Relaxed structures: IrPt2NiSi4

Biaxial strain was applied to IrPt2NiSi4 in the (100) plane. Positive strain is tensile. Indices refer to the conventional cell of the ordered crystal (Pm). The atoms and the rest of the lattice relaxed, so that the only stress is the imposed one.

IrPt2NiSi4 (Pm), relaxed in LDA (Quantum ESPRESSO):
{"group": "Pm", "cell": {"a": 5.348, "b": 3.485, "c": 5.885, "beta": 90.03}, "sites": [["Ir", "1b", 0.4981, 0.5, 0.6926], ["Ni", "1a", 0.0017, 0, 0.2005], ["Pt", "1a", 0.5038, 0, 0.3009], ["Pt", "1b", 0.9947, 0.5, 0.8159], ["Si", "1a", 0.1786, 0, 0.576], ["Si", "1a", 0.6772, 0, 0.9209], ["Si", "1b", 0.3179, 0.5, 0.0821], ["Si", "1b", 0.8278, 0.5, 0.4112]]}

IrPt2NiSi4 (Pm), -3% biaxial strain in the (100) plane, relaxed in LDA (Quantum ESPRESSO):
{"group": "Pm", "cell": {"a": 5.512, "b": 3.38, "c": 5.708, "beta": 90.02}, "sites": [["Ir", "1b", 0.4966, 0.5, 0.6908], ["Ni", "1a", 0.0024, 0, 0.1988], ["Pt", "1a", 0.5054, 0, 0.3024], ["Pt", "1b", 0.9927, 0.5, 0.8211], ["Si", "1a", 0.1765, 0, 0.5727], ["Si", "1a", 0.6781, 0, 0.9227], ["Si", "1b", 0.3189, 0.5, 0.0792], ["Si", "1b", 0.8294, 0.5, 0.4123]]}

IrPt2NiSi4 (Pm), -3% biaxial strain in the (100) plane, relaxed in PBEsol (VASP):
{"group": "Pm", "cell": {"a": 5.546, "b": 3.401, "c": 5.75, "beta": 90.04}, "sites": [["Ir", "1b", 0.4962, 0.5, 0.6906], ["Ni", "1a", 0.0028, 0, 0.1984], ["Pt", "1a", 0.5057, 0, 0.3025], ["Pt", "1b", 0.9924, 0.5, 0.8209], ["Si", "1a", 0.1766, 0, 0.5728], ["Si", "1a", 0.6775, 0, 0.9229], ["Si", "1b", 0.3195, 0.5, 0.0789], ["Si", "1b", 0.8293, 0.5, 0.4129]]}

IrPt2NiSi4 (Pm), -1.5% biaxial strain in the (100) plane, relaxed in LDA (Quantum ESPRESSO):
{"group": "Pm", "cell": {"a": 5.425, "b": 3.433, "c": 5.796, "beta": 90.01}, "sites": [["Ir", "1b", 0.4974, 0.5, 0.6916], ["Ni", "1a", 0.0022, 0, 0.1992], ["Pt", "1a", 0.5047, 0, 0.302], ["Pt", "1b", 0.9936, 0.5, 0.8186], ["Si", "1a", 0.177, 0, 0.5742], ["Si", "1a", 0.6775, 0, 0.922], ["Si", "1b", 0.3187, 0.5, 0.0807], ["Si", "1b", 0.829, 0.5, 0.4117]]}

IrPt2NiSi4 (Pm), -1.5% biaxial strain in the (100) plane, relaxed in PBEsol (VASP):
{"group": "Pm", "cell": {"a": 5.458, "b": 3.454, "c": 5.839, "beta": 90.03}, "sites": [["Ir", "1b", 0.497, 0.5, 0.6916], ["Ni", "1a", 0.0026, 0, 0.1988], ["Pt", "1a", 0.5049, 0, 0.3021], ["Pt", "1b", 0.9933, 0.5, 0.8184], ["Si", "1a", 0.1771, 0, 0.5743], ["Si", "1a", 0.6768, 0, 0.9221], ["Si", "1b", 0.3194, 0.5, 0.0803], ["Si", "1b", 0.829, 0.5, 0.4124]]}

IrPt2NiSi4 (Pm), +1.5% biaxial strain in the (100) plane, relaxed in LDA (Quantum ESPRESSO):
{"group": "Pm", "cell": {"a": 5.289, "b": 3.537, "c": 5.973, "beta": 90.05}, "sites": [["Ir", "1b", 0.499, 0.5, 0.6933], ["Ni", "1a", 0.0009, 0, 0.2023], ["Pt", "1a", 0.5028, 0, 0.2993], ["Pt", "1b", 0.9959, 0.5, 0.8133], ["Si", "1a", 0.1812, 0, 0.578], ["Si", "1a", 0.6777, 0, 0.9199], ["Si", "1b", 0.3165, 0.5, 0.0831], ["Si", "1b", 0.8259, 0.5, 0.4108]]}

IrPt2NiSi4 (Pm), +1.5% biaxial strain in the (100) plane, relaxed in PBEsol (VASP):
{"group": "Pm", "cell": {"a": 5.324, "b": 3.559, "c": 6.017, "beta": 90.07}, "sites": [["Ir", "1b", 0.4986, 0.5, 0.6935], ["Ni", "1a", 0.0011, 0, 0.2018], ["Pt", "1a", 0.503, 0, 0.2995], ["Pt", "1b", 0.9956, 0.5, 0.8132], ["Si", "1a", 0.1811, 0, 0.578], ["Si", "1a", 0.6769, 0, 0.9199], ["Si", "1b", 0.3176, 0.5, 0.0826], ["Si", "1b", 0.826, 0.5, 0.4116]]}

IrPt2NiSi4 (Pm), +3% biaxial strain in the (100) plane, relaxed in LDA (Quantum ESPRESSO):
{"group": "Pm", "cell": {"a": 5.23, "b": 3.589, "c": 6.061, "beta": 90.05}, "sites": [["Ir", "1b", 0.5, 0.5, 0.6947], ["Ni", "1a", 0.0005, 0, 0.2051], ["Pt", "1a", 0.502, 0, 0.297], ["Pt", "1b", 0.997, 0.5, 0.8098], ["Si", "1a", 0.1846, 0, 0.5799], ["Si", "1a", 0.6789, 0, 0.9187], ["Si", "1b", 0.3135, 0.5, 0.0846], ["Si", "1b", 0.8236, 0.5, 0.4103]]}

IrPt2NiSi4 (Pm), +3% biaxial strain in the (100) plane, relaxed in PBEsol (VASP):
{"group": "Pm", "cell": {"a": 5.266, "b": 3.611, "c": 6.105, "beta": 90.07}, "sites": [["Ir", "1b", 0.4995, 0.5, 0.695], ["Ni", "1a", 0.0007, 0, 0.2044], ["Pt", "1a", 0.5022, 0, 0.2973], ["Pt", "1b", 0.9967, 0.5, 0.8098], ["Si", "1a", 0.1842, 0, 0.5799], ["Si", "1a", 0.6779, 0, 0.9187], ["Si", "1b", 0.315, 0.5, 0.0838], ["Si", "1b", 0.8238, 0.5, 0.4112]]}

IrPt2NiSi4 (Pm), +3% biaxial strain in the (100) plane, other dimensions held, relaxed in LDA (Quantum ESPRESSO):
{"group": "Pm", "cell": {"a": 5.348, "b": 3.589, "c": 6.061, "beta": 90.03}, "sites": [["Ir", "1b", 0.5019, 0.5, 0.695], ["Ni", "1a", 0.9974, 0, 0.2053], ["Pt", "1a", 0.4996, 0, 0.2969], ["Pt", "1b", 0.9988, 0.5, 0.8107], ["Si", "1a", 0.1854, 0, 0.5794], ["Si", "1a", 0.68, 0, 0.9188], ["Si", "1b", 0.3153, 0.5, 0.0824], ["Si", "1b", 0.8216, 0.5, 0.4115]]}

IrPt2NiSi4 (Pm), +3% biaxial strain in the (100) plane, other dimensions held, relaxed in PBEsol (VASP):
{"group": "Pm", "cell": {"a": 5.381, "b": 3.611, "c": 6.105, "beta": 90.05}, "sites": [["Ir", "1b", 0.5013, 0.5, 0.6953], ["Ni", "1a", 0.9977, 0, 0.2047], ["Pt", "1a", 0.4999, 0, 0.2971], ["Pt", "1b", 0.9985, 0.5, 0.8106], ["Si", "1a", 0.1851, 0, 0.5794], ["Si", "1a", 0.6789, 0, 0.9188], ["Si", "1b", 0.3167, 0.5, 0.0817], ["Si", "1b", 0.8218, 0.5, 0.4124]]}
